In4Se3S (Pmn21)

The starting structure is that of InSe (P6_3/mmc), with 1/4 of the Se replaced by S in one ordered arrangement.

PBE+D3(BJ): plane-wave DFT (VASP), gave the structure
HSE06@PBE: hybrid DFT (GPAW), at the PBE+D3(BJ) geometry
PET-MAD-S 1.6+D3(BJ): machine-learned potential, relaxed for itself

Computing times, on virtual CPUs of a shared server
Method | k-points | One run
PBE+D3(BJ) (VASP) | 6×4×2 | not given
r2SCAN+D4 (VASP) | 6×4×2 | not given
HSE06@PBE (GPAW) | 3×2×1 | 2.7 min on 4 CPUs
PET-MAD-S 1.6+D3(BJ) | n/a | under 1 s on 1 CPU
One run is the wall time to compute the 16-atom cell from scratch, at fixed geometry with those k-points, plus any analysis of its bands, orbitals and charges, which differs between methods.

The formation energy's elemental references include the S8 molecule.

Property | Method and value
Band gap (eV) | PBE+D3(BJ) gives 0.47, HSE06@PBE gives 1.11
Formation energy (eV/atom) | PBE+D3(BJ) gives −0.500, PET-MAD-S 1.6+D3(BJ) gives −0.691
Volume per atom (Å³) | PBE+D3(BJ) gives 28.75, PET-MAD-S 1.6+D3(BJ) gives 28.65
Bulk modulus (GPa) | PET-MAD-S 1.6+D3(BJ) gives 29
Harmonic-mean electron mass (m_e) | PBE+D3(BJ) gives 0.089
Harmonic-mean hole mass (m_e) | PBE+D3(BJ) gives 0.16

In PBE+D3(BJ) the gap is direct; the valence edge is mainly Se p and S p.

At 0 K, PET-MAD-S 1.6+D3(BJ) finds no imaginary vibration in a supercell of 64 atoms.

{"space_group": "Pmn21 (No. 31)", "abc_angstrom": [3.995, 6.914, 16.657], "angles": [90, 90, 90], "sites": [["S", "2a", 0, 0.0829, 0.9039], ["Se", "2a", 0, 0.0818, 0.5883], ["Se", "2a", 0, 0.4158, 0.0896], ["Se", "2a", 0, 0.4176, 0.4127], ["In", "2a", 0, 0.0798, 0.3358], ["In", "2a", 0, 0.082, 0.1679], ["In", "2a", 0, 0.4119, 0.8347], ["In", "2a", 0, 0.415, 0.6671]]}